Relaxed structures: La3Cu2Ga2

In La3Cu2Ga2, every Cu atom was replaced by Li, Zn or Au. Each began in the structure of La3Cu2Ga2, and the atoms and the lattice relaxed within its symmetry.

La3Cu2Ga2 (C2/m), relaxed in r2SCAN:
{"group": "C2/m", "cell": {"a": 11.222, "b": 4.487, "c": 7.424, "beta": 111.02}, "sites": [["Cu", "4i", 0.1938, 0.5, 0.9296], ["Ga", "4i", 0.0266, 0.5, 0.3404], ["La", "2a", 0, 0, 0], ["La", "4i", 0.1832, 0, 0.652]]}

La3Cu2Ga2 (C2/m), relaxed in PBEsol:
{"group": "C2/m", "cell": {"a": 11.002, "b": 4.405, "c": 7.273, "beta": 109.58}, "sites": [["Cu", "4i", 0.1944, 0.5, 0.9306], ["Ga", "4i", 0.0247, 0.5, 0.3372], ["La", "2a", 0, 0, 0], ["La", "4i", 0.1857, 0, 0.6475]]}

La3Cu2Ga2 (C2/m), relaxed in HSE06:
{"group": "C2/m", "cell": {"a": 11.324, "b": 4.524, "c": 7.406, "beta": 110.63}, "sites": [["Cu", "4i", 0.1909, 0.5, 0.9289], ["Ga", "4i", 0.0296, 0.5, 0.341], ["La", "2a", 0, 0, 0], ["La", "4i", 0.1799, 0, 0.6466]]}

La3Li2Ga2 (C2/m), relaxed in PBEsol:
{"group": "C2/m", "cell": {"a": 10.807, "b": 4.859, "c": 6.511, "beta": 94.88}, "sites": [["Ga", "4i", 0.0249, 0.5, 0.3089], ["La", "2a", 0, 0, 0], ["La", "4i", 0.1607, 0, 0.5589], ["Li", "4i", 0.1805, 0.5, 0.966]]}

La3Li2Ga2 (C2/m), relaxed in HSE06:
{"group": "C2/m", "cell": {"a": 11.608, "b": 4.773, "c": 6.86, "beta": 100.08}, "sites": [["Ga", "4i", 0.0226, 0.5, 0.3151], ["La", "2a", 0, 0, 0], ["La", "4i", 0.1546, 0, 0.5742], ["Li", "4i", 0.1772, 0.5, 0.9731]]}

La3Zn2Ga2 (C2/m), relaxed in PBEsol:
{"group": "C2/m", "cell": {"a": 10.842, "b": 4.581, "c": 6.909, "beta": 103.61}, "sites": [["Ga", "4i", 0.0191, 0.5, 0.3189], ["La", "2a", 0, 0, 0], ["La", "4i", 0.1739, 0, 0.5981], ["Zn", "4i", 0.1979, 0.5, 0.9337]]}

La3Zn2Ga2 (C2/m), relaxed in HSE06:
{"group": "C2/m", "cell": {"a": 11.183, "b": 4.674, "c": 7.117, "beta": 105.55}, "sites": [["Ga", "4i", 0.0214, 0.5, 0.322], ["La", "2a", 0, 0, 0], ["La", "4i", 0.1699, 0, 0.6031], ["Zn", "4i", 0.1961, 0.5, 0.9325]]}

La3Au2Ga2 (C2/m), relaxed in PBEsol:
{"group": "C2/m", "cell": {"a": 11.081, "b": 4.57, "c": 7.4, "beta": 106.92}, "sites": [["Au", "4i", 0.1804, 0.5, 0.9225], ["Ga", "4i", 0.0369, 0.5, 0.3466], ["La", "2a", 0, 0, 0], ["La", "4i", 0.1766, 0, 0.6415]]}

La3Au2Ga2 (C2/m), relaxed in HSE06:
{"group": "C2/m", "cell": {"a": 11.322, "b": 4.642, "c": 7.584, "beta": 108.38}, "sites": [["Au", "4i", 0.1793, 0.5, 0.9229], ["Ga", "4i", 0.0387, 0.5, 0.3504], ["La", "2a", 0, 0, 0], ["La", "4i", 0.1745, 0, 0.645]]}

La3Li2Ga2 (C2/m), held on the lattice of La3Cu2Ga2, relaxed in r2SCAN:
{"group": "C2/m", "cell": {"a": 11.225, "b": 4.485, "c": 7.428, "beta": 111.06}, "sites": [["Ga", "4i", 0.0199, 0.5, 0.3285], ["La", "2a", 0, 0, 0], ["La", "4i", 0.1731, 0, 0.5876], ["Li", "4i", 0.198, 0.5, 0.9069]]}

La3Li2Ga2 (C2/m), held on the lattice of La3Cu2Ga2, relaxed in PBEsol:
{"group": "C2/m", "cell": {"a": 11.001, "b": 4.405, "c": 7.273, "beta": 109.58}, "sites": [["Ga", "4i", 0.0182, 0.5, 0.3242], ["La", "2a", 0, 0, 0], ["La", "4i", 0.1741, 0, 0.5837], ["Li", "4i", 0.2001, 0.5, 0.9108]]}

La3Li2Ga2 (C2/m), held on the lattice of La3Cu2Ga2, relaxed in HSE06:
{"group": "C2/m", "cell": {"a": 11.324, "b": 4.524, "c": 7.405, "beta": 110.65}, "sites": [["Ga", "4i", 0.0232, 0.5, 0.3279], ["La", "2a", 0, 0, 0], ["La", "4i", 0.1706, 0, 0.5917], ["Li", "4i", 0.1948, 0.5, 0.9104]]}
